Relaxed structures: Ga4Al3As7

In Ga4Al3As7, one Al atom in 6 (site 2 of 3) was replaced by Be, Si or Ge. All runs used one cell of 28 atoms, in which the atoms and the lattice relaxed.

Ga4Al3As7 (Cm), relaxed in r2SCAN (GPAW):
{"group": "Cm", "cell": {"a": 17.496, "b": 4.021, "c": 9.839, "beta": 111.97}, "sites": [["Al", "2a", 0.143, 0, 0.429], ["Al", "2a", 0.2147, 0.5, 0.1435], ["Al", "2a", 0.2859, 0, 0.8573], ["As", "2a", 0.0003, 0, 0.2501], ["As", "2a", 0.0718, 0.5, 0.9648], ["As", "2a", 0.143, 0, 0.6786], ["As", "2a", 0.2139, 0.5, 0.3927], ["As", "2a", 0.2854, 0, 0.1068], ["As", "2a", 0.3567, 0.5, 0.8213], ["As", "2a", 0.4286, 0, 0.5355], ["Ga", "2a", 0.0713, 0.5, 0.7144], ["Ga", "2a", 0.3573, 0.5, 0.5714], ["Ga", "2a", 0.4286, 0, 0.2853], ["Ga", "2a", 0.4998, 0.5, 0.9993]]}

Be substituting for Al (site 2 of 3) in Ga4Al3As7 (Cm), 1 in 6, relaxed in PBE (GPAW):
28
Lattice="0.0098 -8.0949 0.0079 8.8211 -2.0343 0.0011 -3.719 4.043 9.1438" pbc="T T T"
As 4.532 -7.981 1.004
As 4.53 -4.172 1.006
Be 3.275 -6.08 1.315
Al 3.307 -2.03 1.299
As -0.923 -4.048 2.302
As 7.871 -2.033 2.285
Ga 6.454 -8.098 2.57
Ga 6.453 -4.068 2.576
As 2.367 -6.079 3.431
As 2.303 -2.026 3.575
Al 0.971 -4.092 3.899
Al 0.951 0.032 3.888
As 5.572 -4.067 4.921
As 5.56 -0.002 4.901
Ga 4.125 -6.082 5.196
Ga 4.167 -2.037 5.227
As 0.034 -4.052 6.2
As 0.037 -0.003 6.201
Ga -1.382 2.018 6.532
Ga -1.381 -2.028 6.576
As 3.235 -6.075 7.54
As 3.245 -2.041 7.542
Al 1.842 -4.054 7.901
Al 1.852 -0.017 7.905
As -2.311 2.021 8.84
As -2.173 -2.028 8.942
Ga -3.67 -4.008 9.138
Ga -3.669 -0.05 9.145

Be substituting for Al (site 2 of 3) in Ga4Al3As7 (Cm), 1 in 6, relaxed in r2SCAN (GPAW):
28
Lattice="0.006 -7.9977 0.0061 8.7175 -2.0059 0.003 -3.6713 3.9947 9.0284" pbc="T T T"
As 4.492 -7.892 0.995
As 4.492 -4.111 0.997
Be 3.234 -6.003 1.297
Al 3.265 -2.003 1.286
As -0.916 -4.001 2.266
As 7.778 -2.005 2.253
Ga 6.382 -7.997 2.538
Ga 6.384 -4.015 2.543
As 2.338 -6.004 3.411
As 2.281 -2.001 3.543
Al 0.937 0.031 3.845
Al 0.953 -4.038 3.855
As 5.5 0 4.838
As 5.51 -4.014 4.856
Ga 4.09 -6.005 5.126
Ga 4.13 -2.008 5.159
As 0.016 -4.003 6.13
As 0.02 -0.002 6.131
Ga -1.373 -2.003 6.492
Ga -1.374 1.995 6.452
As 3.207 -6 7.435
As 3.218 -2.014 7.439
Al 1.826 -4.002 7.794
Al 1.836 -0.013 7.798
As -2.289 1.996 8.728
As -2.166 -2.004 8.821
Ga -3.631 -3.962 9.017
Ga -3.628 -0.045 9.025

Si substituting for Al (site 2 of 3) in Ga4Al3As7 (Cm), 1 in 6, relaxed in PBE (GPAW):
28
Lattice="-0.0073 -8.1845 0.0013 8.8446 -2.0381 0.0012 -3.7202 4.0874 9.2539" pbc="T T T"
Ga 0.012 -4.083 0.02
Ga 0.011 -0.008 0.013
As 4.593 -8.172 0.985
As 4.606 -4.094 0.993
Si 3.27 -6.131 1.328
Al 3.227 -2.043 1.326
As 7.901 -6.133 2.325
As 7.889 -2.041 2.312
Ga 6.49 -8.171 2.653
Ga 6.497 -4.094 2.672
As 2.322 -6.138 3.578
As 2.313 -2.045 3.625
Al 0.932 -4.083 3.935
Al 0.927 -0.006 3.929
As 5.585 -4.086 4.994
As 5.576 -0.004 4.964
Ga 4.19 -6.134 5.302
Ga 4.178 -2.046 5.304
As 0.032 -4.109 6.252
As 0.049 0.015 6.257
Ga -1.339 -2.042 6.604
Ga -1.379 2.042 6.593
As 3.232 -6.13 7.628
As 3.249 -2.054 7.628
Al 1.851 -4.086 7.932
Al 1.869 -0.004 7.94
As -2.313 2.041 8.912
As -2.272 -2.052 8.959

Si substituting for Al (site 2 of 3) in Ga4Al3As7 (Cm), 1 in 6, relaxed in r2SCAN (GPAW):
28
Lattice="-0.0176 -8.1122 0.0047 8.694 -2.009 0.0111 -3.6434 4.0427 9.1028" pbc="T T T"
Ga 0.012 -4.049 0.017
Ga 0.014 -0.006 0.005
As 4.504 -8.105 0.984
As 4.522 -4.045 0.991
Si 3.231 -6.075 1.317
Al 3.173 -2.019 1.312
As 7.751 -6.07 2.291
As 7.747 -2.013 2.276
Ga 6.377 -8.089 2.615
Ga 6.393 -4.045 2.63
As 2.281 -6.087 3.529
As 2.272 -2.027 3.584
Al 0.911 -4.048 3.877
Al 0.911 -0.005 3.87
As 5.495 -4.045 4.919
As 5.489 0 4.889
Ga 4.133 -6.074 5.214
Ga 4.121 -2.023 5.22
As 0.014 -4.077 6.164
As 0.036 0.01 6.17
Ga -1.318 -2.027 6.503
Ga -1.355 2.021 6.494
As 3.188 -6.075 7.502
As 3.209 -2.037 7.508
Al 1.828 -4.051 7.809
Al 1.856 0 7.818
As -2.229 -2.046 8.826
As -2.278 2.015 8.773

Ge substituting for Al (site 2 of 3) in Ga4Al3As7 (Cm), 1 in 6, relaxed in PBE (GPAW):
28
Lattice="-0.0064 -8.1866 0.0012 8.8815 -2.0397 0.0003 -3.7371 4.089 9.2776" pbc="T T T"
Ga 8.867 -6.121 0.007
Ga 8.878 -2.051 0.007
As 4.677 -8.255 0.976
As 4.687 -4.016 0.976
Ge 3.3 -6.133 1.328
Al 3.238 -2.044 1.332
As 7.936 -6.135 2.329
As -0.915 -0.001 2.332
Ga 6.542 -8.192 2.659
Ga 6.548 -4.075 2.663
As 2.323 -2.051 3.641
As 2.305 -6.137 3.675
Al 0.921 -4.082 3.972
Al 0.94 -0.01 3.977
As 5.607 -4.084 4.977
As 5.603 -0.005 4.969
Ga 4.217 -6.134 5.312
Ga 4.195 -2.047 5.314
As 0.012 -4.099 6.287
As 0.019 0.004 6.288
Ga -1.384 -2.045 6.619
Ga -1.397 2.044 6.615
As 3.261 -6.138 7.624
As 3.244 -2.048 7.635
Al 1.869 -4.103 7.94
Al 1.873 0.012 7.94
As -2.354 -2.05 8.934
As -2.332 2.04 8.939

Ge substituting for Al (site 2 of 3) in Ga4Al3As7 (Cm), 1 in 6, relaxed in r2SCAN (GPAW):
28
Lattice="-0.0019 -8.0778 0.0007 8.7641 -2.0174 -0.0004 -3.69 4.0373 9.1568" pbc="T T T"
Ga 8.749 -6.048 0.002
Ga 8.759 -2.026 0.004
As 4.628 -8.153 0.965
As 4.634 -3.96 0.964
Ge 3.267 -6.054 1.314
Al 3.197 -2.02 1.317
As 7.828 -6.057 2.29
As -0.903 0.001 2.297
Ga 6.461 -8.089 2.62
Ga 6.464 -4.023 2.623
As 2.283 -6.055 3.634
As 2.295 -2.025 3.602
Al 0.906 -4.032 3.925
Al 0.925 -0.008 3.933
As 5.538 -4.032 4.904
As 5.531 -0.007 4.898
Ga 4.172 -6.054 5.236
Ga 4.149 -2.023 5.239
As -0.003 -4.044 6.213
As 0.002 0.003 6.215
Ga -1.379 -2.018 6.538
Ga -1.391 2.016 6.535
As 3.234 -6.057 7.513
As 3.21 -2.021 7.525
Al 1.849 -4.051 7.833
Al 1.85 0.013 7.834
As -2.325 -2.019 8.82
As -2.312 2.015 8.824
